Computed properties of Fe6ZnGe (P2/m)

Fe6ZnGe was built from Fe6ZnSi (P2/m; itself made from Fe3Ga by substitution) by replacing Si by Ge.

Structure relaxed by PBE in the program VASP. Relaxed separately: the machine-learned potential MACE-MPA-0.

Computing times, on virtual CPUs of a shared server
Method | k-points | One run
PBE (VASP) | 16×5×8 | 3.6 min on 16 CPUs
MACE-MPA-0 | n/a | under 1 s on 1 CPU
One run is the wall time to compute the 8-atom cell from scratch, at fixed geometry with those k-points, plus any analysis of its bands, orbitals and charges, which differs between methods.

The density of states is a broadened average over interpolated bands, and can be 20% or more from the value at the Fermi level itself. The spins were started parallel, and another order may lie lower.

The crystal is monoclinic (P2/m). Its primitive cell in POSCAR format:
Fe6ZnGe
1.0
2.5566 0 0.033
0 7.912 0
-1.0922 0 4.8426
Ge Fe Zn
1 6 1
Direct
0.5 0 0.5
0.2601 0.2544 0.7497
0 0.5 0
0.2601 0.7456 0.7497
0.7399 0.2544 0.2503
0.5 0.5 0.5
0.7399 0.7456 0.2503
0 0 0

At 0 K, MACE-MPA-0 finds it unstable, with imaginary vibration at the zone centre (down to 33i cm⁻¹). In PBE it is unstable against its elements.

Property | Method and value
Formation energy (eV/atom) | PBE gives 0.054, MACE-MPA-0 gives 0.068
Spin moment per atom (μB) | PBE gives 1.73
Volume per atom (Å³) | PBE gives 12.28, MACE-MPA-0 gives 12.47
Bulk modulus (GPa) | MACE-MPA-0 gives 148
Density of states at E_F (states/eV per atom) | PBE gives 0.67

It has no band gap in PBE, and the states at the Fermi level are mainly Fe d. Local-orbital LDA in the program CP2K disagrees on the volume per atom, giving 11.36 Å³.